Relaxed structures: GaTa4Se8

The amount of Nb in GaTa4Se8 was varied, by putting it in place of one Ta atom in cells of 52 and 13 atoms. In each cell the atoms and the lattice relaxed.

Nb substituting for Ta in GaTa4Se8 (F-43m), 6.25% Nb, relaxed in r2SCAN (VASP) (doubtful: the cells may differ in a second way, such as a distortion that only some of them made, so their differences needn't come from the stated change):
{"group": "R3m", "cell": {"a": 14.736, "c": 18.242}, "sites": [["Ga", "3a", 0, 0, 0.9955], ["Ga", "9b", 0.0001, 0.5, 0.9989], ["Nb", "3a", 0, 0, 0.598], ["Se", "3a", 0, 0, 0.3713], ["Se", "3a", 0, 0, 0.8619], ["Se", "9b", 0.0003, 0.5002, 0.3598], ["Se", "9b", 0.0029, 0.5015, 0.8652], ["Se", "9b", 0.0891, 0.1782, 0.0457], ["Se", "9b", 0.0921, 0.1842, 0.5432], ["Se", "9b", 0.1544, 0.0772, 0.2141], ["Se", "9b", 0.1546, 0.0773, 0.7104], ["Se", "18c", 0.089, 0.4098, 0.0466], ["Se", "18c", 0.0895, 0.4138, 0.5467], ["Ta", "9b", 0.1001, 0.2003, 0.7948], ["Ta", "9b", 0.1407, 0.0704, 0.4703], ["Ta", "9b", 0.1676, 0.3352, 0.9407], ["Ta", "18c", 0.1022, 0.3996, 0.7974]]}

Nb substituting for Ta in GaTa4Se8 (F-43m), 6.25% Nb, relaxed in PBEsol (VASP) (doubtful: the cells may differ in a second way, such as a distortion that only some of them made, so their differences needn't come from the stated change):
{"group": "R3m", "cell": {"a": 14.595, "c": 18.018}, "sites": [["Ga", "3a", 0, 0, 0.9962], ["Ga", "9b", 0, 0.5, 0.9991], ["Nb", "3a", 0, 0, 0.5997], ["Se", "3a", 0, 0, 0.3684], ["Se", "3a", 0, 0, 0.8613], ["Se", "9b", 0.0002, 0.5001, 0.3594], ["Se", "9b", 0.0031, 0.5016, 0.8639], ["Se", "9b", 0.0899, 0.1798, 0.0459], ["Se", "9b", 0.0927, 0.1853, 0.5446], ["Se", "9b", 0.1523, 0.0762, 0.2139], ["Se", "9b", 0.1527, 0.0764, 0.7111], ["Se", "18c", 0.09, 0.4094, 0.0467], ["Se", "18c", 0.0904, 0.4113, 0.5467], ["Ta", "9b", 0.0996, 0.1992, 0.796], ["Ta", "9b", 0.1398, 0.0699, 0.4692], ["Ta", "9b", 0.1671, 0.3342, 0.9398], ["Ta", "18c", 0.1006, 0.4003, 0.7976]]}

Nb substituting for Ta in GaTa4Se8 (F-43m), 25% Nb, relaxed in r2SCAN (VASP):
{"group": "R3m", "cell": {"a": 7.423, "c": 17.994}, "sites": [["Ga", "3a", 0, 0, 0.5047], ["Nb", "3a", 0, 0, 0.0976], ["Se", "3a", 0, 0, 0.3677], ["Se", "3a", 0, 0, 0.8672], ["Se", "9b", 0.0282, 0.5141, 0.8778], ["Se", "9b", 0.0315, 0.5157, 0.3756], ["Ta", "9b", 0.0547, 0.5274, 0.6342]]}

Nb substituting for Ta in GaTa4Se8 (F-43m), 25% Nb, relaxed in PBEsol (VASP):
{"group": "R3m", "cell": {"a": 7.335, "c": 17.84}, "sites": [["Ga", "3a", 0, 0, 0.4967], ["Nb", "3a", 0, 0, 0.9004], ["Se", "3a", 0, 0, 0.1352], ["Se", "3a", 0, 0, 0.634], ["Se", "9b", 0.182, 0.3641, 0.4551], ["Se", "9b", 0.1838, 0.3675, 0.9563], ["Ta", "9b", 0.1945, 0.389, 0.6999]]}
